Computed properties of HfSnO2 (P321)

This crystal was built from HfTiO2 (P321; itself made from TiO by substitution) by replacing Ti by Sn.

Method
Structure relaxed by PBEsol in the program VASP. Relaxed separately: the machine-learned potential CHGNet 0.3.0.

Computing times, on virtual CPUs of a shared server
Method | k-points | One run
PBEsol (VASP) | 8×8×6 | 2.6 min on 4 CPUs
LAK (VASP) | 8×8×6 | 4.2 min on 8 CPUs
CHGNet 0.3.0 | n/a | under 1 s on 1 CPU
One run is the wall time to compute the 12-atom cell from scratch, at fixed geometry with those k-points, plus any analysis of its bands, orbitals and charges, which differs between methods.

A machine-learned potential finds that this structure, once disturbed, distorts and gains at least 548 meV per atom. The density of states is a broadened average over interpolated bands, and can be 20% or more from the value at the Fermi level itself.

Structure
{"space_group": "P321 (No. 150)", "abc_angstrom": [5.373, 5.373, 7.59], "angles": [90, 90, 120], "sites": [["O", "3e", 0, 0.4923, 0], ["O", "3f", 0, 0.3679, 0.5], ["Sn", "2d", 0.6667, 0.3333, 0.3049], ["Sn", "1a", 0, 0, 0], ["Hf", "2d", 0.3333, 0.6667, 0.1673], ["Hf", "1b", 0, 0, 0.5]]}

Properties
Formation energy (eV/atom): PBEsol gives −1.678
Volume per atom (Å³): PBEsol gives 15.81, CHGNet 0.3.0 gives 20.91
Density of states within 0.4 eV of E_F (states/eV per atom): PBEsol gives 0.42

It has no band gap in PBEsol.

Stability
At 0 K, CHGNet 0.3.0 finds it unstable, with imaginary vibration at the zone centre (down to 182i cm⁻¹).